Computed properties of GdMgAsO (P4/nmm)

This crystal was modelled from GdZnAsO (P4/nmm) by replacing Zn by Mg.

Structure relaxed by PBEsol in the program VASP. Also run on that structure: the hybrid HSE06 (VASP) and LDA+U+SOC (VASP; U = 6 eV on Gd f).

Computing times, on virtual CPUs of a shared Intel Xeon server
Method | k-points | One run
PBEsol (VASP) | 6×6×3 | 5 min on 8 CPUs
LDA+U+SOC (VASP) | 6×6×3 | 38 min on 2 CPUs
r2SCAN (VASP) | 6×6×3 | 3.5 min on 16 CPUs
v2-sregTM (VASP) | 6×6×3 | 30 min on 2 CPUs
LC-ωPBE (VASP) | 4×4×2 | 13 min on 16 CPUs
HSE06 (VASP) | 4×4×2 | 11 min on 16 CPUs
One run is the wall time to compute the 8-atom cell from scratch, at fixed geometry with those k-points, plus any analysis of its bands, orbitals and charges, which differs between methods.

PBEsol: Without U the 4f levels lie too near the Fermi level. HSE06: An open 4f shell can settle in one of several states. LDA+U+SOC: An open 4f shell can settle in one of several states; the spins' axis needn't be the easy one; the orbital moments and any gap depend on which of an open shell's states the run finds, which needn't be the lowest. The spins were started parallel, and another order may lie lower.

Tetragonal, P4/nmm (No. 129, origin choice 1), with a = 4.065 Å, c = 8.862 Å
O 2b (0, 0, 1/2)
Mg 2a (0, 0, 0)
As 2c (0, 1/2, 0.189)
Gd 2c (1/2, 0, 0.381)

Gd has 4 O at 2.29 Å.

Property | PBEsol | HSE06 | LDA+U+SOC
Band gap (eV) | 1.01 | 1.67 | 0.92
Formation energy (eV/atom) | −1.996 | n/a | n/a
Spin moment per atom (μB) | 1.75 | 1.75 | 1.74
Volume per atom (Å³) | 18.30 | n/a | n/a
Harmonic-mean electron mass (m_e) | 0.326 | n/a | 0.326

In PBEsol the valence edge is mainly As p. LC-ωPBE typically makes a semiconductor's gap 4.5 eV too wide. The hybrid LC-ωPBE in the program VASP disagrees on the band gap, giving 5.98 eV.

At 0 K, the machine-learned potential MACE-MPA-0 finds no imaginary vibration in a supercell of 32 atoms.